Relaxed structures: Au3In2Bi2

Films of Au3In2Bi2 with (001) faces were cut to different thicknesses. Each has the bulk's composition, and bare surfaces. Indices refer to the conventional cell of the ordered crystal (C2/m). The in-plane lattice was held at the bulk's, and all atoms relaxed.

The (001) surface of Au3In2Bi2 (C2/m), 5.7 Å film, relaxed in r2SCAN:
7
Lattice="4.1875 0 0 -2.0937 7.2995 0 0 0 17.0984" pbc="T T F"
Bi 2.094 5.282 6.548
In 2.094 1.532 7.361
Au 0 3.774 7.622
Au 2.094 7.263 8.549
Au 2.094 3.452 9.477
In 0 5.695 9.737
Bi 0 1.945 10.551

The (001) surface of Au3In2Bi2 (C2/m), 5.7 Å film, relaxed in PBEsol:
7
Lattice="4.2437 0 0 -2.1219 6.9685 0 0 0 17.0984" pbc="T T F"
Bi 2.122 4.829 6.574
In 2.122 1.414 7.516
Au 0 3.248 7.557
Au 2.122 6.934 8.549
Au 2.122 3.651 9.541
In 0 5.485 9.583
Bi 0 2.07 10.524

The (001) surface of Au3In2Bi2 (C2/m), 11.5 Å film, relaxed in r2SCAN:
14
Lattice="4.1875 0 0 -2.0937 7.2995 0 0 0 22.8281" pbc="T T F"
Bi 2.094 5.482 6.439
In 2.094 1.944 7.356
Au 0 4.175 7.72
Au 0 0.247 8.323
Au 2.094 3.817 9.55
In 0 6.201 9.763
Bi 0 2.139 10.475
Bi 2.094 5.052 12.353
In 2.094 0.989 13.065
Au 0 3.373 13.278
Au 2.094 6.943 14.505
Au 2.094 3.015 15.108
In 0 5.246 15.472
Bi 0 1.708 16.389

The (001) surface of Au3In2Bi2 (C2/m), 11.5 Å film, relaxed in PBEsol:
14
Lattice="4.2437 0 0 -2.1219 6.9685 0 0 0 22.8281" pbc="T T F"
Bi 2.122 4.971 6.582
Au 0 3.404 7.507
In 2.122 1.589 7.594
Au 0 0.06 8.521
Au 2.122 4.16 9.454
In 0 6.063 10.093
Bi 0 2.323 10.413
Bi 2.122 4.541 12.415
In 2.122 0.802 12.735
Au 0 2.704 13.375
Au 2.122 6.804 14.308
In 0 5.275 15.235
Au 2.122 3.46 15.321
Bi 0 1.894 16.246

The (001) surface of Au3In2Bi2 (C2/m), 17.2 Å film, relaxed in r2SCAN:
21
Lattice="4.1875 0 0 -2.0937 7.2995 0 0 0 28.5577" pbc="T T F"
Bi 2.094 5.525 6.33
In 2.094 1.998 7.375
Au 0 4.032 7.409
Au 0 0.266 8.252
Au 2.094 4.596 9.55
In 0 6.469 9.898
Bi 0 2.591 10.057
In 2.094 0.536 12.537
Bi 2.094 4.393 12.713
Au 0 2.435 12.919
Au 2.094 7.227 14.279
Au 2.094 4.719 15.638
Bi 0 2.761 15.844
In 0 6.617 16.021
Bi 2.094 4.563 18.5
In 2.094 0.684 18.66
Au 0 2.558 19.007
Au 2.094 6.887 20.306
Au 2.094 3.122 21.149
In 0 5.156 21.182
Bi 0 1.629 22.228

The (001) surface of Au3In2Bi2 (C2/m), 17.2 Å film, relaxed in PBEsol:
21
Lattice="4.2437 0 0 -2.1219 6.9685 0 0 0 28.5577" pbc="T T F"
Bi 2.122 5.171 6.358
Au 0 3.713 7.407
In 2.122 1.815 7.485
Au 0 0.2 8.325
Au 2.122 4.389 9.41
In 0 6.201 9.968
Bi 0 2.497 10.169
In 2.122 0.632 12.596
Bi 2.122 4.411 12.563
Au 0 2.508 13.049
Au 2.122 6.899 14.279
Au 2.122 4.321 15.509
Bi 0 2.419 15.995
In 0 6.197 15.962
Bi 2.122 4.332 18.389
In 2.122 0.629 18.59
Au 0 2.441 19.148
Au 2.122 6.629 20.233
In 0 5.015 21.072
Au 2.122 3.117 21.151
Bi 0 1.658 22.199
